Relaxed structures: InAl2AsSb2

Films of InAl2AsSb2 with (010) faces were cut to different thicknesses. Each has the bulk's composition, and bare surfaces. Indices refer to the conventional cell of the ordered crystal (Cm). The in-plane lattice was held at the bulk's, and all atoms relaxed.

InAl2AsSb2 (Cm), relaxed in PBE (VASP):
{"group": "Cm", "cell": {"a": 14.511, "b": 4.374, "c": 6.19, "beta": 114.94}, "sites": [["Al", "2a", 0.3442, 0, 0.3322], ["Al", "2a", 0.4974, 0.5, 0.0195], ["As", "2a", 0.4923, 0, 0.2281], ["In", "2a", 0.158, 0.5, 0.6464], ["Sb", "2a", 0.1659, 0, 0.9413], ["Sb", "2a", 0.3422, 0.5, 0.5826]]}

The (010) surface of InAl2AsSb2 (Cm), 4.4 Å film, relaxed in r2SCAN (VASP):
12
Lattice="13.036 -0.0008 0 -0.0336 6.1328 0 0 0 15.1872" pbc="T T F"
Sb 4.397 4.424 6.119
Sb 8.71 4.216 6.161
As 12.893 4.432 6.448
Al 6.487 3.217 7.232
In 2.087 3.362 7.346
Al 10.927 3.345 7.365
Al 4.426 0.279 7.822
In 8.621 0.295 7.842
Al 13.022 0.15 7.955
As 6.392 1.366 8.74
Sb 2.209 1.149 9.026
Sb 10.932 1.357 9.068

The (010) surface of InAl2AsSb2 (Cm), 4.4 Å film, relaxed in PBE (VASP):
12
Lattice="13.1577 -0.0001 0 -0.0335 6.1898 0 0 0 15.1872" pbc="T T F"
Sb 4.452 4.465 6.097
Sb 8.788 4.253 6.153
As 13.005 4.474 6.402
Al 6.548 3.246 7.246
In 2.105 3.396 7.33
Al 11.029 3.378 7.369
Al 4.467 0.284 7.818
Al 13.144 0.151 7.941
In 8.701 0.301 7.857
As 6.443 1.379 8.785
Sb 2.226 1.158 9.035
Sb 11.048 1.37 9.09

The (010) surface of InAl2AsSb2 (Cm), 6.6 Å film, relaxed in r2SCAN (VASP):
18
Lattice="13.036 -0.0008 0 -0.0336 6.1328 0 0 0 17.3743" pbc="T T F"
Sb 8.655 4.497 6.149
Sb 4.465 4.695 6.253
As 12.881 4.682 6.423
In 2.066 3.359 6.901
Al 6.52 3.187 7.006
Al 10.92 3.37 6.957
Sb 2.151 1.154 8.687
As 6.435 1.384 8.687
Sb 10.944 1.352 8.687
Al 12.954 5.713 8.687
Al 4.447 5.925 8.687
In 8.554 5.878 8.687
Al 6.52 3.187 10.368
Al 10.92 3.37 10.417
In 2.066 3.359 10.473
As 12.881 4.682 10.952
Sb 4.465 4.695 11.121
Sb 8.655 4.497 11.225

The (010) surface of InAl2AsSb2 (Cm), 6.6 Å film, relaxed in PBE (VASP):
18
Lattice="13.1577 -0.0001 0 -0.0335 6.1898 0 0 0 17.3743" pbc="T T F"
Sb 8.739 4.538 6.12
Sb 4.514 4.747 6.228
As 12.993 4.736 6.389
In 2.085 3.392 6.886
Al 6.584 3.233 7.01
Al 11.019 3.407 6.963
Sb 2.169 1.155 8.687
As 6.492 1.391 8.687
Sb 11.052 1.354 8.687
Al 13.077 5.746 8.687
In 8.633 5.919 8.687
Al 4.485 5.965 8.687
Al 6.584 3.233 10.364
Al 11.019 3.407 10.411
In 2.085 3.392 10.488
As 12.993 4.736 10.985
Sb 4.514 4.747 11.146
Sb 8.739 4.538 11.254

The (010) surface of InAl2AsSb2 (Cm), 8.7 Å film, relaxed in r2SCAN (VASP):
24
Lattice="13.036 -0.0008 0 -0.0336 6.1328 0 0 0 19.5615" pbc="T T F"
Sb 8.662 4.471 6.136
Sb 4.468 4.681 6.206
As 12.872 4.714 6.453
In 2.064 3.443 7.021
Al 6.517 3.266 7.14
Al 10.924 3.43 7.079
Al 4.44 6.041 8.523
In 8.566 6.011 8.538
Al 12.957 5.82 8.639
Sb 2.147 1.231 8.717
As 6.422 1.443 8.772
Sb 10.96 1.439 8.804
Sb 8.648 4.297 10.844
Sb 4.425 4.506 10.758
As 12.923 4.509 10.789
Al 6.456 2.754 10.922
In 2.065 2.945 11.023
Al 10.975 2.974 11.038
Al 0.016 0.2 12.422
Al 4.423 0.364 12.482
In 8.599 0.376 12.541
As 6.371 1.647 13.108
Sb 2.161 1.405 13.425
Sb 11.003 1.615 13.356

The (010) surface of InAl2AsSb2 (Cm), 8.7 Å film, relaxed in PBE (VASP):
24
Lattice="13.1577 -0.0001 0 -0.0335 6.1898 0 0 0 19.5615" pbc="T T F"
Sb 8.743 4.512 6.103
Sb 4.52 4.728 6.166
As 12.985 4.764 6.402
In 2.083 3.478 6.995
Al 6.581 3.313 7.143
Al 11.023 3.47 7.076
Al 4.481 6.089 8.505
In 8.647 6.063 8.532
Al 13.077 5.868 8.618
Sb 2.166 1.233 8.704
As 6.478 1.454 8.775
Sb 11.067 1.45 8.805
Sb 4.472 4.545 10.757
As 13.04 4.549 10.787
Al 6.515 2.774 10.943
Sb 8.728 4.328 10.858
In 2.085 2.968 11.029
Al 11.076 2.994 11.056
Al 0.019 0.218 12.418
Al 4.461 0.375 12.485
In 8.679 0.383 12.566
As 6.423 1.67 13.16
Sb 11.116 1.633 13.395
Sb 2.181 1.417 13.458
